Ge2Cr2O5 (P-3m1)

Ge2Cr2O5 was derived from Ge2V2O5 (P-3m1; itself made from Ge2Sb2Te5 by substitution) by replacing V by Mn, then replacing Mn by Cr.

The geometry is from rev-vdW-DF2 (VASP, 520 eV cutoff) under symmetry constraints. Single-point runs followed with PBE+U (GPAW; U = 3.7 eV on Cr 3d, U = 4.0 eV on Fe 3d, U = 3.9 eV on Mn 3d) and MS2 (GPAW).

Computing times, on virtual CPUs of a shared server
Method | k-points | One run
rev-vdW-DF2 (VASP) | 13×13×2 | not given
PBE+U (GPAW) | 13×13×2 | 4.1 min on 4 CPUs
MS2 (GPAW) | 13×13×2 | 5.1 min on 8 CPUs
One run is the wall time to compute the 9-atom cell from scratch, at fixed geometry with those k-points, plus any analysis of its bands, orbitals and charges, which differs between methods.

A machine-learned potential finds that this structure, once disturbed, distorts and gains at least 170 meV per atom. The density of states is a broadened average over interpolated bands, and can be 20% or more from the value at the Fermi level itself. rev-vdW-DF2 often misses the gap of magnetic compounds like this one. The spins were started parallel, and another order may lie lower.

The crystal is trigonal (P-3m1). Its primitive cell in extended XYZ format, in Å:
9
Lattice="2.924 0 0 -1.462 2.5323 0 0 0 14.1048" pbc="T T T"
O 0 0 0
O 1.462 0.844 10.259
O 0 1.688 3.846
O 0 1.688 8.329
O 1.462 0.844 5.776
Cr 0 0 9.204
Cr 0 0 4.9
Ge 0 1.688 12.533
Ge 1.462 0.844 1.572

Formation energy (eV/atom): rev-vdW-DF2 gives −1.439
Spin moment per atom (μB): rev-vdW-DF2 gives 0.53, PBE+U gives 0.56, MS2 gives 0.53
Volume per atom (Å³): rev-vdW-DF2 gives 11.60
Density of states at E_F (states/eV per atom): rev-vdW-DF2 gives 0.52, PBE+U gives 0.28, MS2 gives 0.36

It has no band gap in rev-vdW-DF2, and the states at the Fermi level are mainly Cr d and O p.